Relaxed structures: IrZn2Ge

Films of IrZn2Ge with (0001) faces were cut to different thicknesses. Each has the bulk's composition, and bare surfaces. Indices refer to the conventional cell of the ordered crystal (P63/mmc). The in-plane lattice was held at the bulk's, and all atoms relaxed.

IrZn2Ge (P63/mmc), relaxed in LDA+SOC (our DFT code):
{"group": "P6_3/mmc", "cell": {"a": 4.113, "c": 8.098}, "sites": [["Ge", "2b", 0, 0, 0.25], ["Ir", "2c", "1/3", "2/3", 0.25], ["Zn", "4f", "1/3", "2/3", 0.5701]]}

The (0001) surface of IrZn2Ge (P63/mmc), 4.1 Å film, relaxed in r2SCAN (our DFT code):
4
Lattice="4.1547 0 0 -2.0774 3.5981 0 0 0 15.9428" pbc="T T F"
Zn 0 2.399 6.695
Ge 0 0 7.971
Ir 2.077 1.199 7.971
Zn 0 2.399 9.248

The (0001) surface of IrZn2Ge (P63/mmc), 4.1 Å film, relaxed in PBEsol (GPAW):
4
Lattice="4.1463 0 0 -2.0731 3.5908 0 0 0 15.9428" pbc="T T F"
Zn 0 2.394 6.696
Ge 0 0 7.971
Ir 2.073 1.197 7.971
Zn 0 2.394 9.247

The (0001) surface of IrZn2Ge (P63/mmc), 4.1 Å film, relaxed in LDA+SOC (our DFT code):
4
Lattice="4.1132 0 0 -2.0566 3.5622 0 0 0 15.9428" pbc="T T F"
Zn 0 2.375 6.715
Ge 0 0 7.971
Ir 2.057 1.187 7.971
Zn 0 2.375 9.228

The (0001) surface of IrZn2Ge (P63/mmc), 8.2 Å film, relaxed in r2SCAN (our DFT code):
8
Lattice="4.1547 0 0 -2.0774 3.5981 0 0 0 20.0364" pbc="T T F"
Zn 0 2.399 6.791
Ge 0 0 7.751
Ir 2.077 1.199 7.963
Zn 0 2.399 9.497
Zn 2.077 1.199 10.539
Ir 0 2.399 12.073
Ge 0 0 12.285
Zn 2.077 1.199 13.245

The (0001) surface of IrZn2Ge (P63/mmc), 8.2 Å film, relaxed in PBEsol (GPAW):
8
Lattice="4.1463 0 0 -2.0731 3.5908 0 0 0 20.0364" pbc="T T F"
Zn 0 2.394 6.799
Ge 0 0 7.795
Ir 2.073 1.197 7.975
Zn 0 2.394 9.494
Zn 2.073 1.197 10.542
Ir 0 2.394 12.062
Ge 0 0 12.241
Zn 2.073 1.197 13.237

The (0001) surface of IrZn2Ge (P63/mmc), 8.2 Å film, relaxed in LDA+SOC (our DFT code):
8
Lattice="4.1132 0 0 -2.0566 3.5622 0 0 0 20.0364" pbc="T T F"
Zn 0 2.375 6.851
Ge 0 0 7.789
Ir 2.057 1.187 7.996
Zn 0 2.375 9.503
Zn 2.057 1.187 10.534
Ir 0 2.375 12.04
Ge 0 0 12.248
Zn 2.057 1.187 13.185

The (0001) surface of IrZn2Ge (P63/mmc), 12.3 Å film, relaxed in r2SCAN (our DFT code):
12
Lattice="4.1547 0 0 -2.0774 3.5981 0 0 0 24.13" pbc="T T F"
Zn 0 2.399 6.771
Ge 0 0 7.727
Ir 2.077 1.199 7.949
Zn 0 2.399 9.458
Zn 2.077 1.199 10.557
Ge 0 0 12.065
Ir 0 2.399 12.065
Zn 2.077 1.199 13.573
Zn 0 2.399 14.672
Ir 2.077 1.199 16.181
Ge 0 0 16.403
Zn 0 2.399 17.359

The (0001) surface of IrZn2Ge (P63/mmc), 12.3 Å film, relaxed in PBEsol (GPAW):
12
Lattice="4.1463 0 0 -2.0731 3.5908 0 0 0 24.13" pbc="T T F"
Zn 0 2.394 6.794
Ge 0 0 7.785
Ir 2.073 1.197 7.974
Zn 0 2.394 9.474
Zn 2.073 1.197 10.575
Ge 0 0 12.065
Ir 0 2.394 12.065
Zn 2.073 1.197 13.555
Zn 0 2.394 14.656
Ir 2.073 1.197 16.156
Ge 0 0 16.345
Zn 0 2.394 17.336

The (0001) surface of IrZn2Ge (P63/mmc), 12.3 Å film, relaxed in LDA+SOC (our DFT code):
12
Lattice="4.1132 0 0 -2.0566 3.5622 0 0 0 24.13" pbc="T T F"
Zn 0 2.375 6.864
Ge 0 0 7.799
Ir 2.057 1.187 8.018
Zn 0 2.375 9.503
Zn 2.057 1.187 10.587
Ge 0 0 12.065
Ir 0 2.375 12.065
Zn 2.057 1.187 13.543
Zn 0 2.375 14.627
Ir 2.057 1.187 16.112
Ge 0 0 16.331
Zn 0 2.375 17.266

The (0001) surface of IrZn2Ge (P63/mmc), 16.4 Å film, relaxed in r2SCAN (our DFT code):
16
Lattice="4.1547 0 0 -2.0774 3.5981 0 0 0 28.2235" pbc="T T F"
Zn 0 2.399 6.754
Ge 0 0 7.706
Ir 2.077 1.199 7.933
Zn 0 2.399 9.44
Zn 2.077 1.199 10.534
Ge 0 0 12.035
Ir 0 2.399 12.051
Zn 2.077 1.199 13.531
Zn 0 2.399 14.693
Ge 0 0 16.188
Ir 2.077 1.199 16.172
Zn 0 2.399 17.689
Zn 2.077 1.199 18.783
Ir 0 2.399 20.291
Ge 0 0 20.518
Zn 2.077 1.199 21.47

The (0001) surface of IrZn2Ge (P63/mmc), 16.4 Å film, relaxed in PBEsol (GPAW):
16
Lattice="4.1463 0 0 -2.0731 3.5908 0 0 0 28.2235" pbc="T T F"
Zn 0 2.394 6.791
Ge 0 0 7.778
Ir 2.073 1.197 7.974
Zn 0 2.394 9.472
Zn 2.073 1.197 10.568
Ge 0 0 12.052
Ir 0 2.394 12.067
Zn 2.073 1.197 13.532
Zn 0 2.394 14.691
Ge 0 0 16.172
Ir 2.073 1.197 16.157
Zn 0 2.394 17.655
Zn 2.073 1.197 18.751
Ir 0 2.394 20.249
Ge 0 0 20.445
Zn 2.073 1.197 21.432

The (0001) surface of IrZn2Ge (P63/mmc), 16.4 Å film, relaxed in LDA+SOC (our DFT code):
16
Lattice="4.1132 0 0 -2.0566 3.5622 0 0 0 28.2235" pbc="T T F"
Zn 0 2.375 6.886
Ge 0 0 7.814
Ir 2.057 1.187 8.04
Zn 0 2.375 9.522
Zn 2.057 1.187 10.601
Ge 0 0 12.073
Ir 0 2.375 12.089
Zn 2.057 1.187 13.54
Zn 0 2.375 14.683
Ir 2.057 1.187 16.135
Ge 0 0 16.15
Zn 0 2.375 17.622
Zn 2.057 1.187 18.701
Ir 0 2.375 20.183
Ge 0 0 20.41
Zn 2.057 1.187 21.338
